Crystal record: MoTa2W3 (P2/m)

MoTa2W3 was built from TiTa2W3 (P2/m; itself made from TaW by substitution) by replacing Ti by Mo.

The geometry is from r2SCAN (500 eV cutoff) under symmetry constraints. Values from PBEsol follow a separate relaxation.

Computing times, on virtual CPUs of a shared Intel Xeon server
Method | k-points | One run
r2SCAN | 13×8×5 | 2.7 min on 1 CPU
PBEsol | 13×8×5 | 97 s on 1 CPU
r2SCAN+SOC | 13×8×5 | 2.6 min on 2 CPUs
HSE06 | 11×7×4 | 81 s on 4 CPUs
PBEsol+DMFT (w2dynamics) | 12×8×4 | not given
One run is the wall time to compute the 6-atom cell from scratch, at fixed geometry with those k-points, plus any analysis of its bands, orbitals and charges, which differs between methods. DMFT's k-points and times are for primitive cells, which can have fewer atoms, and one run covers its bands and all the iterations of its loop.

The plasma energy is the unscreened one, from the bands' slopes on the Fermi surface, which was sampled on a fine grid of its own, and not on the k-mesh. It is not the plasmon's energy, which is shifted by transitions between bands. Among metals that have been measured, Drude fits to optical data mostly come within 10% of such values for simple and noble metals. They are up to about 40% lower for transition metals and their compounds, and lower still for strongly correlated ones. The mean over directions is a root mean square. Spin-orbit coupling can matter with Ta and W: in tests on metals with 5d elements, it lowered the plasma energy by 5% typically and 17% at most. The resistivity is only the part that phonons cause in a perfect, ordered crystal, by the Boltzmann equation with harmonic phonons and no thermal expansion. In tests, half of 74 compounds measured 1.1 to 2 times r2SCAN's value, or 1.2 to 2.1 times PBEsol's, in part from their defects. A quarter measured more, carbides often several times as much, and a few about a third less than was computed. Spin-orbit coupling is left out, and can matter with Ta or W: in tests with Ta, W, Re, Ir and Pt, leaving it out put the resistivity 4 to 36% low. The mean over directions is the inverse of the mean conductivity, and is near a polycrystal's value.

{"space_group": "P2/m (No. 10)", "abc_angstrom": [2.787, 4.527, 7.809], "angles": [90, 90.16, 90], "sites": [["Mo", "1c", 0, 0, 0.5], ["Ta", "2m", 0.674, 0, 0.1705], ["W", "2n", 0.3276, 0.5, 0.3364], ["W", "1b", 0, 0.5, 0]]}

At 0 K, r2SCAN finds no imaginary vibration in a supercell of 180 atoms.

Property | r2SCAN | PBEsol
Formation energy (eV/atom) | −0.082 | −0.085
Volume per atom (Å³) | 16.42 | 16.15
Resistivity from phonons at 300 K (mean over directions), in μΩ cm | 5.2 | 4.6
Drude plasma energy (mean over directions), in eV | 6.69 | 7.01

It has no band gap in r2SCAN, and the states at the Fermi level are mainly W d and Ta d. It has none in HSE06 either. Dynamical mean-field theory (PBEsol+DMFT in w2dynamics; U = 3.2 eV and J = 0.53 eV on Mo d) describes the paramagnet at 600 K. Such results depend on U and J. The paramagnet is a Fermi liquid. It has a mass enhancement of 1.0 and no large unscreened d moment.